Relaxed structures: Fe3PdNi12

Shear strain was applied to Fe3PdNi12 between [001] and [110]. The strain is the decrease of the right angle between them, in hundredths of a radian. Only the atoms relaxed in the strained cells.

Fe3PdNi12 (P4/mmm), spin-polarized, relaxed in PBEsol (VASP):
{"group": "P4/mmm", "cell": {"a": 3.515, "c": 14.019}, "sites": [["Fe", "1a", 0, 0, 0], ["Fe", "2g", 0, 0, 0.2477], ["Ni", "1c", 0.5, 0.5, 0], ["Ni", "1d", 0.5, 0.5, 0.5], ["Ni", "2h", 0.5, 0.5, 0.2457], ["Ni", "4i", 0, 0.5, 0.1229], ["Ni", "4i", 0, 0.5, 0.3676], ["Pd", "1b", 0, 0, 0.5]]}

Fe3PdNi12 (P4/mmm), +1.5% shear strain between [001] and [110], spin-polarized, relaxed in PBEsol (VASP):
{"group": "C2/m", "cell": {"a": 4.971, "b": 4.971, "c": 14.02, "beta": 90.86}, "sites": [["Fe", "2a", 0, 0, 0], ["Fe", "4i", 0.0003, 0, 0.2477], ["Ni", "2b", 0, 0.5, 0], ["Ni", "2d", 0, 0.5, 0.5], ["Ni", "4i", 0.0005, 0.5, 0.2457], ["Ni", "8j", 0.2491, 0.2505, 0.6324], ["Ni", "8j", 0.2497, 0.25, 0.8771], ["Pd", "2c", 0, 0, 0.5]]}

Fe3PdNi12 (P4/mmm), +3% shear strain between [001] and [110], spin-polarized, relaxed in PBEsol (VASP):
{"group": "C2/m", "cell": {"a": 4.971, "b": 4.971, "c": 14.021, "beta": 91.72}, "sites": [["Fe", "2a", 0, 0, 0], ["Fe", "4i", 0.001, 0, 0.2476], ["Ni", "2b", 0, 0.5, 0], ["Ni", "2d", 0, 0.5, 0.5], ["Ni", "4i", 0.0015, 0.5, 0.2457], ["Ni", "8j", 0.2477, 0.2509, 0.6325], ["Ni", "8j", 0.2492, 0.2501, 0.8771], ["Pd", "2c", 0, 0, 0.5]]}

Fe3PdNi12 (P4/mmm), +4.5% shear strain between [001] and [110], spin-polarized, relaxed in PBEsol (VASP):
{"group": "C2/m", "cell": {"a": 4.972, "b": 4.971, "c": 14.023, "beta": 92.58}, "sites": [["Fe", "2a", 0, 0, 0], ["Fe", "4i", 0.0016, 0, 0.2476], ["Ni", "2b", 0, 0.5, 0], ["Ni", "2d", 0, 0.5, 0.5], ["Ni", "4i", 0.0023, 0.5, 0.2457], ["Ni", "8j", 0.2465, 0.2514, 0.6326], ["Ni", "8j", 0.2488, 0.2501, 0.8771], ["Pd", "2c", 0, 0, 0.5]]}
